Relaxed structures: Ca2Mg4AsBi3

In Ca2Mg4AsBi3, every As atom was replaced by P or Sb. Each began in the structure of Ca2Mg4AsBi3, and the atoms and the lattice relaxed within its symmetry.

Ca2Mg4PBi3 (P3m1), relaxed in PBEsol (VASP):
{"group": "P3m1", "cell": {"a": 4.605, "c": 14.84}, "sites": [["Bi", "1a", 0, 0, 0.1199], ["Bi", "1c", "2/3", "1/3", 0.3922], ["Bi", "1c", "2/3", "1/3", 0.8715], ["Ca", "1b", "1/3", "2/3", 0.516], ["Ca", "1b", "1/3", "2/3", 0.9947], ["Mg", "1a", 0, 0, 0.3207], ["Mg", "1a", 0, 0, 0.799], ["Mg", "1c", "2/3", "1/3", 0.1907], ["Mg", "1c", "2/3", "1/3", 0.6714], ["P", "1a", 0, 0, 0.6241]]}

Ca2Mg4SbBi3 (P3m1), relaxed in PBEsol (VASP):
{"group": "P3m1", "cell": {"a": 4.71, "c": 15.129}, "sites": [["Bi", "1a", 0, 0, 0.1188], ["Bi", "1c", "2/3", "1/3", 0.383], ["Bi", "1c", "2/3", "1/3", 0.8793], ["Ca", "1b", "1/3", "2/3", 0.5029], ["Ca", "1b", "1/3", "2/3", 0.9991], ["Mg", "1a", 0, 0, 0.3155], ["Mg", "1a", 0, 0, 0.8123], ["Mg", "1c", "2/3", "1/3", 0.1864], ["Mg", "1c", "2/3", "1/3", 0.6823], ["Sb", "1a", 0, 0, 0.6204]]}

Ca2Mg4SbBi3 (P3m1), held on the lattice of Ca2Mg4AsBi3, relaxed in r2SCAN (VASP):
{"group": "P3m1", "cell": {"a": 4.648, "c": 15.125}, "sites": [["Bi", "1a", 0, 0, 0.1205], ["Bi", "1c", "2/3", "1/3", 0.3811], ["Bi", "1c", "2/3", "1/3", 0.8778], ["Ca", "1b", "1/3", "2/3", 0.5025], ["Ca", "1b", "1/3", "2/3", 0.9992], ["Mg", "1a", 0, 0, 0.3149], ["Mg", "1a", 0, 0, 0.812], ["Mg", "1c", "2/3", "1/3", 0.1869], ["Mg", "1c", "2/3", "1/3", 0.6831], ["Sb", "1a", 0, 0, 0.622]]}

Ca2Mg4SbBi3 (P3m1), held on the lattice of Ca2Mg4AsBi3, relaxed in PBEsol (VASP):
{"group": "P3m1", "cell": {"a": 4.635, "c": 14.924}, "sites": [["Bi", "1a", 0, 0, 0.1179], ["Bi", "1c", "2/3", "1/3", 0.384], ["Bi", "1c", "2/3", "1/3", 0.8802], ["Ca", "1b", "1/3", "2/3", 0.5029], ["Ca", "1b", "1/3", "2/3", 0.9991], ["Mg", "1a", 0, 0, 0.3153], ["Mg", "1a", 0, 0, 0.8121], ["Mg", "1c", "2/3", "1/3", 0.1868], ["Mg", "1c", "2/3", "1/3", 0.6825], ["Sb", "1a", 0, 0, 0.6194]]}
